Relaxed structures: NbSTe

In NbSTe, one S atom in 8 was replaced by N or Bi. All runs used one cell of 24 atoms, in which the atoms and the lattice relaxed.

NbSTe (P-6m2), relaxed in PBE+D3(BJ) (VASP):
{"group": "P-6m2", "cell": {"a": 3.395, "c": 12.913}, "sites": [["Nb", "1b", 0, 0, 0.5], ["Nb", "1c", "1/3", "2/3", 0], ["S", "2h", "1/3", "2/3", 0.3814], ["Te", "2g", 0, 0, 0.1534]]}

N substituting for S in NbSTe (P-6m2), 1 in 8, relaxed in PBE+D3(BJ) (VASP):
{"group": "P3m1", "cell": {"a": 6.739, "c": 12.956}, "sites": [["N", "1a", 0, 0, 0.4277], ["Nb", "1a", 0, 0, 0.9946], ["Nb", "1b", "1/3", "2/3", 0.4994], ["Nb", "3d", 0.3152, 0.1576, 0.4957], ["Nb", "3d", 0.5042, 0.0083, 0.9985], ["S", "1a", 0, 0, 0.6311], ["S", "3d", 0.5005, 0.0009, 0.3793], ["S", "3d", 0.5012, 0.0024, 0.6148], ["Te", "1b", "1/3", "2/3", 0.1501], ["Te", "1b", "1/3", "2/3", 0.8462], ["Te", "3d", 0.3306, 0.1653, 0.1531], ["Te", "3d", 0.3356, 0.1678, 0.8422]]}

Bi substituting for S in NbSTe (P-6m2), 1 in 8, relaxed in PBE+D3(BJ) (VASP):
{"group": "P3m1", "cell": {"a": 6.941, "c": 12.918}, "sites": [["Bi", "1a", 0, 0, 0.3556], ["Nb", "1a", 0, 0, 0.9999], ["Nb", "1b", "1/3", "2/3", 0.5034], ["Nb", "3d", 0.0072, 0.5036, 0.0018], ["Nb", "3d", 0.3639, 0.182, 0.5055], ["S", "1a", 0, 0, 0.5923], ["S", "3d", 0.0074, 0.5037, 0.624], ["S", "3d", 0.5002, 0.0004, 0.3844], ["Te", "1b", "1/3", "2/3", 0.153], ["Te", "1b", "1/3", "2/3", 0.8493], ["Te", "3d", 0.3317, 0.1659, 0.148], ["Te", "3d", 0.3335, 0.1667, 0.8519]]}
